Relaxed structures: CoFe

In CoFe, a fraction x of the Fe atoms was replaced by Al. Every composition used one cell of 8 atoms with 4 of these sites, and the atoms and the lattice relaxed.

Co4AlFe3 (Im-3m), spin-polarized, relaxed in PBE:
{"group": "Im-3m", "cell": {"a": 5.7}, "sites": [["Al", "2a", 0, 0, 0], ["Co", "8c", 0.25, 0.25, 0.25], ["Fe", "6b", 0, 0, 0.5]]}

Co2AlFe (P4/mmm), spin-polarized, relaxed in PBE:
{"group": "P4/mmm", "cell": {"a": 3.996, "c": 2.9}, "sites": [["Al", "1a", 0, 0, 0], ["Co", "2e", 0, 0.5, 0.5], ["Fe", "1c", 0.5, 0.5, 0]]}
